Relaxed structures: ScNi

Films of ScNi with (110) faces were cut to different thicknesses. Each has the bulk's composition, and bare surfaces. The in-plane lattice was held at the bulk's, and all atoms relaxed.

The (110) surface of ScNi (Pm-3m), 4.4 Å film, relaxed in r2SCAN (our DFT code):
4
Lattice="3.1469 0 0 0 4.4504 0 0 0 15.209" pbc="T T F"
Sc 0 2.225 6.423
Ni 1.573 0 6.857
Ni 1.573 2.225 8.352
Sc 0 0 8.786

The (110) surface of ScNi (Pm-3m), 4.4 Å film, relaxed in PBEsol (VASP):
4
Lattice="3.1238 0 0 0 4.4178 0 0 0 15.209" pbc="T T F"
Sc 0 2.209 6.425
Ni 1.562 0 6.859
Ni 1.562 2.209 8.35
Sc 0 0 8.784

The (110) surface of ScNi (Pm-3m), 4.4 Å film, relaxed in LDA (our DFT code):
4
Lattice="3.0823 0 0 0 4.3591 0 0 0 15.209" pbc="T T F"
Sc 0 2.18 6.436
Ni 1.541 0 6.876
Ni 1.541 2.18 8.333
Sc 0 0 8.773

The (110) surface of ScNi (Pm-3m), 8.8 Å film, relaxed in r2SCAN (our DFT code):
8
Lattice="3.1469 0 0 0 4.4504 0 0 0 19.627" pbc="T T F"
Sc 0 2.225 6.44
Ni 1.573 0 6.769
Ni 1.573 2.225 8.582
Sc 0 0 8.741
Sc 0 2.225 10.886
Ni 1.573 0 11.045
Ni 1.573 2.225 12.858
Sc 0 0 13.187

The (110) surface of ScNi (Pm-3m), 8.8 Å film, relaxed in PBEsol (VASP):
8
Lattice="3.1238 0 0 0 4.4178 0 0 0 19.627" pbc="T T F"
Sc 0 2.209 6.456
Ni 1.562 0 6.783
Ni 1.562 2.209 8.569
Sc 0 0 8.753
Sc 0 2.209 10.874
Ni 1.562 0 11.058
Ni 1.562 2.209 12.844
Sc 0 0 13.171

The (110) surface of ScNi (Pm-3m), 8.8 Å film, relaxed in LDA (our DFT code):
8
Lattice="3.0823 0 0 0 4.3591 0 0 0 19.627" pbc="T T F"
Sc 0 2.18 6.497
Ni 1.541 0 6.835
Ni 1.541 2.18 8.579
Sc 0 0 8.771
Sc 0 2.18 10.856
Ni 1.541 0 11.048
Ni 1.541 2.18 12.792
Sc 0 0 13.13

The (110) surface of ScNi (Pm-3m), 13.3 Å film, relaxed in r2SCAN (our DFT code):
12
Lattice="3.1469 0 0 0 4.4504 0 0 0 24.045" pbc="T T F"
Sc 0 2.225 6.402
Ni 1.573 0 6.726
Ni 1.573 2.225 8.558
Sc 0 0 8.707
Sc 0 2.225 10.888
Ni 1.573 0 10.983
Ni 1.573 2.225 13.062
Sc 0 0 13.157
Sc 0 2.225 15.338
Ni 1.573 0 15.487
Ni 1.573 2.225 17.319
Sc 0 0 17.643

The (110) surface of ScNi (Pm-3m), 13.3 Å film, relaxed in PBEsol (VASP):
12
Lattice="3.1238 0 0 0 4.4178 0 0 0 24.045" pbc="T T F"
Sc 0 2.209 6.432
Ni 1.562 0 6.754
Ni 1.562 2.209 8.563
Sc 0 0 8.73
Sc 0 2.209 10.891
Ni 1.562 0 10.999
Ni 1.562 2.209 13.046
Sc 0 0 13.154
Sc 0 2.209 15.315
Ni 1.562 0 15.482
Ni 1.562 2.209 17.291
Sc 0 0 17.613

The (110) surface of ScNi (Pm-3m), 13.3 Å film, relaxed in LDA (our DFT code):
12
Lattice="3.0823 0 0 0 4.3591 0 0 0 24.045" pbc="T T F"
Sc 0 2.18 6.503
Ni 1.541 0 6.835
Ni 1.541 2.18 8.602
Sc 0 0 8.779
Sc 0 2.18 10.903
Ni 1.541 0 11.024
Ni 1.541 2.18 13.021
Sc 0 0 13.142
Sc 0 2.18 15.266
Ni 1.541 0 15.443
Ni 1.541 2.18 17.21
Sc 0 0 17.542

The (110) surface of ScNi (Pm-3m), 17.7 Å film, relaxed in r2SCAN (our DFT code):
16
Lattice="3.1469 0 0 0 4.4504 0 0 0 28.463" pbc="T T F"
Sc 0 2.225 6.397
Ni 1.573 0 6.712
Ni 1.573 2.225 8.566
Sc 0 0 8.692
Ni 1.573 0 10.941
Sc 0 2.225 10.876
Sc 0 0 13.128
Ni 1.573 2.225 13.078
Sc 0 2.225 15.335
Ni 1.573 0 15.385
Ni 1.573 2.225 17.522
Sc 0 0 17.587
Sc 0 2.225 19.771
Ni 1.573 0 19.897
Ni 1.573 2.225 21.751
Sc 0 0 22.066

The (110) surface of ScNi (Pm-3m), 17.7 Å film, relaxed in PBEsol (VASP):
16
Lattice="3.1238 0 0 0 4.4178 0 0 0 28.463" pbc="T T F"
Sc 0 2.209 6.446
Ni 1.562 0 6.757
Ni 1.562 2.209 8.585
Sc 0 0 8.731
Sc 0 2.209 10.893
Ni 1.562 0 10.97
Sc 0 0 13.136
Ni 1.562 2.209 13.081
Sc 0 2.209 15.327
Ni 1.562 0 15.382
Ni 1.562 2.209 17.493
Sc 0 0 17.57
Sc 0 2.209 19.732
Ni 1.562 0 19.878
Ni 1.562 2.209 21.706
Sc 0 0 22.017

The (110) surface of ScNi (Pm-3m), 17.7 Å film, relaxed in LDA (our DFT code):
16
Lattice="3.0823 0 0 0 4.3591 0 0 0 28.463" pbc="T T F"
Sc 0 2.18 6.549
Ni 1.541 0 6.871
Ni 1.541 2.18 8.657
Sc 0 0 8.811
Sc 0 2.18 10.936
Ni 1.541 0 11.022
Ni 1.541 2.18 13.089
Sc 0 0 13.153
Sc 0 2.18 15.31
Ni 1.541 0 15.374
Ni 1.541 2.18 17.441
Sc 0 0 17.527
Sc 0 2.18 19.652
Ni 1.541 0 19.806
Ni 1.541 2.18 21.592
Sc 0 0 21.914
